Computed properties of Mn5CoNi (R3m)

Mn5CoNi was derived from Fe5CoNi (R3m; itself made from Fe by substitution) by replacing Fe by Mn.

How was it computed?
The DFT code relaxed the cell in PBEsol, with the DFT code's soft PAW datasets, plane waves to 420 eV, Gaussian smearing of 0.1 eV. A copy was also relaxed with the machine-learned potential PET-OMat-S and r2SCAN.

Computing times, on virtual CPUs of a shared AMD EPYC server
Method | k-points | One run
PBEsol | 18×18×18 | 2.4 min on 2 CPUs
r2SCAN | 18×18×18 | 2.3 min on 2 CPUs
PET-OMat-S | n/a | under 1 s on 1 CPU
PBEsol+DMFT (w2dynamics) | 16×16×16 | not given
One run is the wall time to compute the 7-atom cell from scratch, at fixed geometry with those k-points, plus any analysis of its bands, orbitals and charges, which differs between methods. DMFT's k-points and times are for primitive cells, which can have fewer atoms, and one run covers its bands and all the iterations of its loop.

The properties listed below are for a state with no moment on Co, Mn or Ni. The formation energy's elemental references include antiferromagnetic fcc Mn. The density of states is a broadened average over interpolated bands, and can be 20% or more from the value at the Fermi level itself.

Where are the atoms?
The crystal is trigonal, R3m (No. 160, hexagonal axes), with a = 2.438 Å, c = 41.932 Å. Its sites are Mn 3a (0, 0, 0.2861), 3a (0, 0, 0.5716), 3a (0, 0, 0.8576), 3a (0, 0, 0.1423), 3a (0, 0, 0.4293); Co 3a (0, 0, 0.9989); Ni 3a (0, 0, 0.7142).

What does the calculation predict?
Formation energy (eV/atom): PBEsol gives 0.015, PET-OMat-S gives 0.015, r2SCAN gives 0.443
Volume per atom (Å³): PBEsol gives 10.28, PET-OMat-S gives 10.87, r2SCAN gives 10.36
Bulk modulus (GPa): PET-OMat-S gives 104
Density of states at E_F (states/eV per atom): PBEsol gives 1.43, r2SCAN gives 1.35

It has no band gap in PBEsol, and the states at the Fermi level are mainly Mn d. The force field MEAM disagrees on the bulk modulus, giving 152 GPa. Dynamical mean-field theory (PBEsol+DMFT in w2dynamics; U = 7.3 eV and J = 0.88 eV on Co d; U = 6 eV and J = 0.76 eV on Mn d; U = 8.5 eV and J = 0.93 eV on Ni d) describes the paramagnet at 600 K. Such results depend on U and J. The paramagnet is a Fermi liquid. It has a mass enhancement of 1.7 and no large unscreened d moment.

What is known of its stability?
At 0 K, PET-OMat-S finds no imaginary vibration at the zone centre.